Orthorhombic LaAlSe2 from first principles

This crystal was derived from LaGaSe2 (Pmn21) by replacing Ga by Al.

Structure relaxed by PBEsol in our DFT code. Also run on that structure: the hybrid RS-DDH+SOC (our DFT code). Relaxed separately: the hybrid HSE06 (our DFT code) and the machine-learned potential PET-OMat-S.

Computing times, on virtual CPUs of a shared AMD EPYC server
Method | k-points | One run
PBEsol (our DFT code) | 6×4×5 | 42 s on 1 CPU
r2SCAN (our DFT code) | 6×4×5 | 75 s on 1 CPU
TM (VASP) | 6×4×5 | not given
RS-DDH+SOC (our DFT code) | 4×2×3 | 4.2 min on 2 CPUs
HSE06 (our DFT code) | 4×2×3 | 87 s on 1 CPU
PET-OMat-S | n/a | under 1 s on 1 CPU
One run is the wall time to compute the 8-atom cell from scratch, at fixed geometry with those k-points, plus any analysis of its bands, orbitals and charges, which differs between methods. One run of RS-DDH+SOC (our DFT code) leaves out the run for its permittivity. Semilocal runs correct the energies, forces and stresses of HSE06 (our DFT code) for a coarse k-mesh, and a single run's time leaves them out.

RS-DDH is a range-separated dielectric-dependent hybrid on PBE, with a quarter of exact exchange within the Thomas-Fermi range and a share 1/ε∞ beyond it. By the cell's electronic permittivity in r2SCAN, 1/ε∞ is 8.2%. The HSE06 k-mesh is coarse, which can put its gap about 0.05 eV off.

data_LaAlSe2
_symmetry_space_group_name_H-M 'Pmn21'
_symmetry_Int_Tables_number 31
_cell_length_a 4.108
_cell_length_b 7.719
_cell_length_c 5.899
_cell_angle_alpha 90
_cell_angle_beta 90
_cell_angle_gamma 90
loop_
_atom_site_label
_atom_site_fract_x
_atom_site_fract_y
_atom_site_fract_z
Al1 0 0.6837 0.881
Se1 0 0.0919 0.503
Se2 0 0.5572 0.2651
La1 0 0.2018 0.0007

Band gap (eV): PBEsol gives 1.02, HSE06 gives 1.64, RS-DDH+SOC gives 1.41
Formation energy (eV/atom): PBEsol gives −1.358, HSE06 gives −1.514, PET-OMat-S gives −1.340
Volume per atom (Å³): PBEsol gives 23.38, HSE06 gives 24.22, PET-OMat-S gives 24.60
Bulk modulus (GPa): PBEsol gives 63, HSE06 gives 55, PET-OMat-S gives 53
Harmonic-mean electron mass (m_e): PBEsol gives 0.676, HSE06 gives 0.613
Harmonic-mean hole mass (m_e): PBEsol gives 0.35, HSE06 gives 0.40
Shear modulus (GPa): PBEsol gives 40, HSE06 gives 40, PET-OMat-S gives 34

In PBEsol the gap is indirect; the conduction edge is mainly La d. r2SCAN in our DFT code disagrees on the harmonic-mean electron mass, giving 0.940 m_e.

At 0 K, PBEsol finds no imaginary vibration at the zone centre, though r2SCAN in our DFT code finds it unstable, with imaginary vibration at the zone centre (down to 50i cm⁻¹).